Tetragonal TbMn4Al8 from first principles

The starting structure is Materials Project mp-1104796.

VASP relaxed the atoms and the lattice in PBE, with PBE PAW potentials (Al, Mn_pv, Tb_3), a 520 eV cutoff, Gaussian smearing of 0.1 eV and 5×3×3 k-points along the computed cell's own vectors. The spins are collinear and spin–orbit coupling is left out, so no moment has an orbital part. An atom's moment is the part within a sphere round it, so the atoms' moments needn't add up to the cell's. In a test, such moments on V to Ni lay typically 0.2 to 0.4 μB from measured ordered moments. In a test, a search of spin orders like the one below ended with antiparallel spins for three in four known antiferromagnets, and with parallel ones for seven in eight ferromagnets.

Computing times, on virtual CPUs of a shared Intel Xeon server
Method | k-points | Work | Runs | Total CPU time
PBE (VASP) | 5×3×3 | 1 cell of 26 atoms, relaxed | 11 | 4.2 h
A total includes any relaxation, mostly from another method's geometry, and further runs for band edges, spin states, other properties or references, whose cells and meshes can differ.

The 4f electrons of Tb are frozen in the core, as in Tb³⁺, so no computed moment includes theirs. By Hund's rules the free ion has 9 μB, from spin and orbit together, and a crystal's field can lower that. The PBE formation energy is against the pure elements, each relaxed by the same method, and has no fitted corrections. In a test on known compounds, such values lay typically 0.05 eV per atom from measured enthalpies, and over 0.18 in one case of ten. It doesn't show whether the crystal is stable against other compounds.

The crystal is tetragonal (I4/mmm). Its 26-atom cell in POSCAR format:
TbMn4Al8
1.0
0 0 -5.0322
8.8424 0 0
0 -8.8424 0
Al Mn Tb
16 8 2
Direct
0 0 0.6599
0 0 0.3401
0 0.6599 0
0 0.3401 0
0 0.5 0.7203
0.5 0 0.7797
0.5 0.2203 0
0 0.2797 0.5
0.5 0.5 0.1599
0.5 0.5 0.8401
0.5 0.1599 0.5
0.5 0.8401 0.5
0.5 0 0.2203
0 0.5 0.2797
0 0.7203 0.5
0.5 0.7797 0
0.25 0.25 0.75
0.75 0.25 0.75
0.75 0.25 0.25
0.75 0.75 0.75
0.75 0.75 0.25
0.25 0.75 0.25
0.25 0.75 0.75
0.25 0.25 0.25
0 0 0
0.5 0.5 0.5

Spin moments in μB, without the 4f electrons of Tb, in the same order of atoms:
PBE: 0.00 0.00 0.00 0.00 0.00 0.00 0.00 0.00 0.00 0.00 0.00 0.00 0.00 0.00 0.00 0.00 1.83 −1.83 1.83 1.83 −1.83 1.83 −1.83 −1.83 0.00 0.00

Property | Method and value
Net spin moment of the 26-atom cell, without the 4f electrons of Tb | PBE gives 0.00 μB
Formation energy | PBE gives −0.347 eV/atom
Volume | PBE gives 15.13 Å³ per atom

In PBE the state given has antiparallel spins that cancel, and no gap or one of under 0.1 eV. Its spins started with sizes of 4 μB on Mn. The cell was doubled to hold this order. The crystal was first relaxed from a start with parallel spins, and two other patterns of signs were then tried at that geometry. The lower lay 22 meV per atom of Mn below the first state, so it was relaxed in its turn and is the one given. The first had parallel spins, with a net moment of 16.27 μB for this cell. An order that wasn't tried may lie lower. The relaxation kept the symmetry of the atoms and their starting spins. Any distortions of under 0.02 Å were then averaged out.